Relaxed structures: Pd5Al3

One point defect at a time was put into Pd5Al3: Pd vacancy (8-fold site); Pd vacancy (15-fold site); Al interstitial. The perfect cell has 32 atoms. Its lattice was held, and the atoms relaxed.

Pd5Al3 (P63/mcm), relaxed in r2SCAN (VASP):
{"group": "P6_3/mcm", "cell": {"a": 7.217, "c": 5.226}, "sites": [["Al", "6g", 0, 0.3966, 0.75], ["Pd", "4d", "1/3", "2/3", 0], ["Pd", "6g", 0, 0.2462, 0.25]]}

Pd5Al3 (P63/mcm), relaxed in PBEsol (GPAW):
{"group": "P6_3/mcm", "cell": {"a": 7.191, "c": 5.201}, "sites": [["Al", "6g", 0, 0.3968, 0.75], ["Pd", "4d", "1/3", "2/3", 0], ["Pd", "6g", 0, 0.2428, 0.25]]}

A neutral Pd vacancy (8-fold site) in Pd5Al3 (P63/mcm), 32-atom cell, relaxed in r2SCAN (VASP):
{"group": "P312", "cell": {"a": 7.217, "c": 10.451}, "sites": [["Al", "6l", 0.0003, 0.398, 0.3723], ["Al", "6l", 0.0084, 0.4014, 0.8815], ["Pd", "1d", "1/3", "2/3", 0.5], ["Pd", "1e", "2/3", "1/3", 0], ["Pd", "1f", "2/3", "1/3", 0.5], ["Pd", "2h", "1/3", "2/3", 0.2378], ["Pd", "2i", "2/3", "1/3", 0.2488], ["Pd", "6l", 0.0019, 0.248, 0.6248], ["Pd", "6l", 0.248, 0.0014, 0.1233]]}

A neutral Pd vacancy (8-fold site) in Pd5Al3 (P63/mcm), 32-atom cell, relaxed in PBEsol (GPAW):
{"group": "P312", "cell": {"a": 7.191, "c": 10.403}, "sites": [["Al", "6l", 0.0003, 0.3985, 0.372], ["Al", "6l", 0.0093, 0.402, 0.8824], ["Pd", "1d", "1/3", "2/3", 0.5], ["Pd", "1e", "2/3", "1/3", 0], ["Pd", "1f", "2/3", "1/3", 0.5], ["Pd", "2h", "1/3", "2/3", 0.2381], ["Pd", "2i", "2/3", "1/3", 0.2487], ["Pd", "6l", 0.0017, 0.2445, 0.6243], ["Pd", "6l", 0.2449, 0.0024, 0.1252]]}

A neutral Pd vacancy (15-fold site) in Pd5Al3 (P63/mcm), 32-atom cell, relaxed in r2SCAN (VASP):
{"group": "Amm2", "cell": {"a": 10.451, "b": 12.5, "c": 7.217}, "sites": [["Al", "2a", 0, 0, 0.6057], ["Al", "2b", 0.5, 0, 0.6006], ["Al", "4c", 0.2491, 0, 0.3981], ["Al", "4d", 0, 0.1988, 0.2004], ["Al", "4e", 0.5, 0.1811, 0.1965], ["Al", "8f", 0.2509, 0.1986, 0.8027], ["Pd", "2a", 0, 0, 0.248], ["Pd", "4c", 0.2505, 0, 0.7549], ["Pd", "4d", 0, 0.1229, 0.8792], ["Pd", "4e", 0.5, 0.1322, 0.8656], ["Pd", "8f", 0.125, 0.1665, 0.5014], ["Pd", "8f", 0.2483, 0.1231, 0.1249], ["Pd", "8f", 0.3753, 0.1664, 0.4995]]}

A neutral Pd vacancy (15-fold site) in Pd5Al3 (P63/mcm), 32-atom cell, relaxed in PBEsol (GPAW):
{"group": "Amm2", "cell": {"a": 10.403, "b": 12.455, "c": 7.191}, "sites": [["Al", "2a", 0, 0, 0.6009], ["Al", "2b", 0.5, 0, 0.6053], ["Al", "4c", 0.2496, 0, 0.3987], ["Al", "4d", 0, 0.1772, 0.1959], ["Al", "4e", 0.5, 0.199, 0.2005], ["Al", "8f", 0.2491, 0.1988, 0.8025], ["Pd", "2b", 0.5, 0, 0.2449], ["Pd", "4c", 0.2493, 0, 0.7583], ["Pd", "4d", 0, 0.1326, 0.864], ["Pd", "4e", 0.5, 0.1211, 0.8808], ["Pd", "8f", 0.1246, 0.1674, 0.5003], ["Pd", "8f", 0.2525, 0.1213, 0.1231], ["Pd", "8f", 0.3749, 0.1663, 0.5014]]}

A neutral Al interstitial in Pd5Al3 (P63/mcm), 32-atom cell, relaxed in r2SCAN (VASP):
{"group": "P-31m", "cell": {"a": 7.217, "c": 10.451}, "sites": [["Al", "1a", 0, 0, 0], ["Al", "6k", 0, 0.3952, 0.1249], ["Al", "6k", 0, 0.4, 0.619], ["Pd", "2c", "1/3", "2/3", 0], ["Pd", "2d", "1/3", "2/3", 0.5], ["Pd", "4h", "1/3", "2/3", 0.2512], ["Pd", "6k", 0, 0.2462, 0.3818], ["Pd", "6k", 0, 0.2523, 0.8449]]}

A neutral Al interstitial in Pd5Al3 (P63/mcm), 32-atom cell, relaxed in PBEsol (GPAW):
{"group": "P-31m", "cell": {"a": 7.191, "c": 10.403}, "sites": [["Al", "1a", 0, 0, 0], ["Al", "6k", 0, 0.3951, 0.1246], ["Al", "6k", 0, 0.4008, 0.619], ["Pd", "2c", "1/3", "2/3", 0], ["Pd", "2d", "1/3", "2/3", 0.5], ["Pd", "4h", "1/3", "2/3", 0.2511], ["Pd", "6k", 0, 0.2428, 0.3824], ["Pd", "6k", 0, 0.2509, 0.8429]]}
